CuPdN2 (I-42d)

CuPdN2 was built from MnNiN2 (I-42d) by replacing Ni by Pd, then replacing Mn by Cu.

The geometry is from r2SCAN (VASP, 520 eV cutoff) under symmetry constraints. Values from the machine-learned potential PET-OMat-S follow a separate relaxation.

Computing times, on virtual CPUs of a shared Intel Xeon server
Method | k-points | One run
r2SCAN (VASP) | 12×12×12 | not given
r2SCAN (GPAW) | 12×12×12 | 20 min on 8 CPUs
MVS (VASP) | 12×12×12 | not given
PET-OMat-S | n/a | under 1 s on 1 CPU
PBEsol+DMFT (w2dynamics) | 10×10×10 | not given
One run is the wall time to compute the 8-atom cell from scratch, at fixed geometry with those k-points, plus any analysis of its bands, orbitals and charges, which differs between methods. DMFT's k-points and times are for primitive cells, which can have fewer atoms, and one run covers its bands and all the iterations of its loop.

A machine-learned potential finds that this structure, once disturbed, distorts and gains at least 26 meV per atom. The density of states is a broadened average over interpolated bands, and can be 20% or more from the value at the Fermi level itself.

The crystal is tetragonal (I-42d). Its primitive cell in fractional coordinates:
a, b, c = 5.573, 5.573, 5.573 Å; α, β, γ = 131.88°, 131.88°, 70.42°
N 0.6137 0.625 0.4887
N 0.375 0.8637 0.9887
N 0.1363 0.125 0.5113
N 0.875 0.3863 0.0113
Cu 0.25 0.75 0.5
Cu 0.5 0.5 0
Pd 0.75 0.25 0.5
Pd 0 0 0

Method | Formation energy (eV/atom) | Volume per atom (Å³) | Density of states at E_F (states/eV per atom)
r2SCAN | 0.925 | 11.75 | 0.63
PET-OMat-S | 0.922 | 12.00 | n/a

It has no band gap in r2SCAN, and the states at the Fermi level are mainly N p, Pd d and Cu d. Dynamical mean-field theory (PBEsol+DMFT in w2dynamics; U = 9.4 eV and J = 0.98 eV on Cu d; U = 5.2 eV and J = 0.7 eV on Pd d; a static U of 6 eV on N p) describes the paramagnet at 600 K. Such results depend on U and J, and some true Mott insulators stay metals. The paramagnet is a Fermi liquid. It has a mass enhancement of 1.1 and no large unscreened d moment.

At 0 K, PET-OMat-S finds it unstable against strain. In r2SCAN it is unstable against its elements.